Cubic LiLaTiNbO6 from first principles

LiLaTiNbO6 was modelled from KLaZrNbO6 (F-43m) by replacing Zr by Ti, then replacing K by Li.

We optimised the atoms and lattice with plane-wave PBEsol in Quantum ESPRESSO, keeping the symmetry. For comparison we relaxed it with the machine-learned potential SevenNet-0.

Computing times, on virtual CPUs of a shared server
Method | k-points | One run
PBEsol (Quantum ESPRESSO) | 7×7×7 | 2.5 min on 8 CPUs
r2SCAN (VASP) | 7×7×7 | not given
SevenNet-0 | n/a | 1 s on 1 CPU
One run is the wall time to compute the 10-atom cell from scratch, at fixed geometry with those k-points, plus any analysis of its bands, orbitals and charges, which differs between methods.

A machine-learned potential finds that this structure, once disturbed, distorts and gains at least 69 meV per atom. The density of states is a broadened average over interpolated bands, and can be 20% or more from the value at the Fermi level itself.

Formation energy (eV/atom): PBEsol gives −2.926, SevenNet-0 gives −2.814
Volume per atom (Å³): PBEsol gives 11.96, SevenNet-0 gives 12.52
Density of states at E_F (states/eV per atom): PBEsol gives 0.21

It has no band gap in PBEsol, and the states at the Fermi level are mainly Ti d and Nb d.

At 0 K, SevenNet-0 finds it unstable, with imaginary vibration at the zone centre (down to 200i cm⁻¹).

The crystal is cubic (F-43m). Its primitive cell in POSCAR format:
LiLaTiNbO6
1.0
0 4.7896 -2.7653
0 4.7896 2.7653
4.5156 3.193 0
O Li Ti Nb La
6 1 1 1 1
Direct
0.7477 0.2523 0.2523
0.2523 0.7477 0.7477
0.2523 0.7477 0.2523
0.7477 0.2523 0.7477
0.2523 0.2523 0.7477
0.7477 0.7477 0.2523
0.75 0.75 0.75
0.5 0.5 0.5
0 0 0
0.25 0.25 0.25